Orthorhombic W3Re from first principles

The starting structure is that of W (Im-3m), with 1/4 of the W replaced by Re in one ordered arrangement.

The geometry is from r2SCAN (VASP, 450 eV cutoff) under symmetry constraints. Single-point runs followed with WC (ABINIT). Values from PBEsol (Quantum ESPRESSO) and the machine-learned potential PET-OMat-S follow a separate relaxation.

Computing times, on virtual CPUs of a shared Intel Xeon server
Method | k-points | One run
r2SCAN (VASP) | 12×12×12 | not given
r2SCAN (GPAW) | 12×12×12 | 5.5 min on 8 CPUs
PBEsol (Quantum ESPRESSO) | 12×12×12 | not given
WC (ABINIT) | 12×12×12 | not given
SCAN (VASP) | 12×12×12 | not given
PET-OMat-S | n/a | under 1 s on 1 CPU
One run is the wall time to compute the 4-atom cell from scratch, at fixed geometry with those k-points, plus any analysis of its bands, orbitals and charges, which differs between methods.

The Fermi velocity is from interpolated bands, which at times puts it 10 to 20% too low. The density of states is a broadened average over interpolated bands, and can be 20% or more from the value at the Fermi level itself. The k-mesh alone can make changes of about 3% in the density of states, so its trend here is hardly resolved.

Formation energy (eV/atom): r2SCAN gives 0.026, PBEsol gives 0.045, PET-OMat-S gives 0.041
Volume per atom (Å³): r2SCAN gives 15.67, PBEsol gives 15.41, PET-OMat-S gives 15.90
Bulk modulus (GPa): PET-OMat-S gives 303
Density of states at E_F (states/eV per atom): r2SCAN gives 0.58, PBEsol gives 0.64, WC gives 0.65
Shear modulus (GPa): PET-OMat-S gives 143
Debye temperature from elasticity (K): PET-OMat-S gives 360
Highest phonon at Γ (cm⁻¹): PET-OMat-S gives 201
Mean Fermi velocity (10⁵ m/s): r2SCAN gives 6.5, PBEsol gives 6.3, WC gives 6.2

It has no band gap in r2SCAN, and the states at the Fermi level are mainly W d and Re d.

At 0 K, local-orbital PBEsol in the program SIESTA finds no imaginary vibration at the zone centre. In r2SCAN it is unstable against its elements.

The crystal is orthorhombic (Immm). Its primitive cell in POSCAR format:
W3Re
1.0
0 0 -3.1511
4.4609 0 0
-2.2305 -4.4604 1.5756
W Re
3 1
Direct
0 0 0
0.2523 0.7523 0.5045
0.7477 0.2477 0.4955
0.5 0.5 0